Crystal record: HfNbIr4Zn2 (P4/mmm)

This crystal was built from HfTiIr4Zn2 (P4/mmm) by replacing Ti by Nb.

How was it computed?
The geometry is from r2SCAN (500 eV cutoff) under symmetry constraints. Values from PBEsol follow a separate relaxation.

Computing times, on virtual CPUs of a shared AMD EPYC server
Method | k-points | One run
r2SCAN | 8×8×6 | 62 s on 1 CPU
PBEsol | 8×8×6 | 41 s on 1 CPU
HISS | 7×7×5 | 53 s on 6 CPUs
PBEsol+DMFT (w2dynamics) | 10×10×6 | not given
One run is the wall time to compute the 8-atom cell from scratch, at fixed geometry with those k-points, plus any analysis of its bands, orbitals and charges, which differs between methods. DMFT's k-points and times are for primitive cells, which can have fewer atoms, and one run covers its bands and all the iterations of its loop.

The resistivity is only the part that phonons cause in a perfect, ordered crystal, by the Boltzmann equation with harmonic phonons and no thermal expansion. In tests, half of 74 compounds measured 1.1 to 2 times r2SCAN's value, or 1.2 to 2.1 times PBEsol's, in part from their defects. A quarter measured more, carbides often several times as much, and a few about a third less than was computed. Spin-orbit coupling is left out, and can matter with Hf or Ir: in tests with Ta, W, Re, Ir and Pt, leaving it out put the resistivity 4 to 36% low. The mean over directions is the inverse of the mean conductivity, and is near a polycrystal's value.

Where are the atoms?
data_HfNbIr4Zn2
_symmetry_space_group_name_H-M 'P4/mmm'
_symmetry_Int_Tables_number 123
_cell_length_a 4.166
_cell_length_b 4.166
_cell_length_c 6.994
_cell_angle_alpha 90
_cell_angle_beta 90
_cell_angle_gamma 90
loop_
_atom_site_label
_atom_site_fract_x
_atom_site_fract_y
_atom_site_fract_z
Nb1 0.5 0.5 0.5
Zn1 0 0 0.5
Zn2 0.5 0.5 0
Hf1 0 0 0
Ir1 0 0.5 0.2577

What does the calculation predict?
Property | Method and value
Formation energy (eV/atom) | r2SCAN gives −0.673, PBEsol gives −0.577
Volume per atom (Å³) | r2SCAN gives 15.17, PBEsol gives 14.94
Resistivity from phonons at 300 K (mean over directions), in μΩ cm | r2SCAN gives 8.91, PBEsol gives 8.96
Bulk modulus (GPa) | PBEsol gives 247

It has no band gap in r2SCAN. It has none in HISS either. Dynamical mean-field theory (PBEsol+DMFT in w2dynamics; U = 3 eV and J = 0.48 eV on Nb d) describes the paramagnet at 600 K. Such results depend on U and J. The paramagnet is a Fermi liquid. It has a mass enhancement of 1.0 and no large unscreened d moment.

What is known of its stability?
At 0 K, r2SCAN finds no imaginary vibration in a supercell of 144 atoms.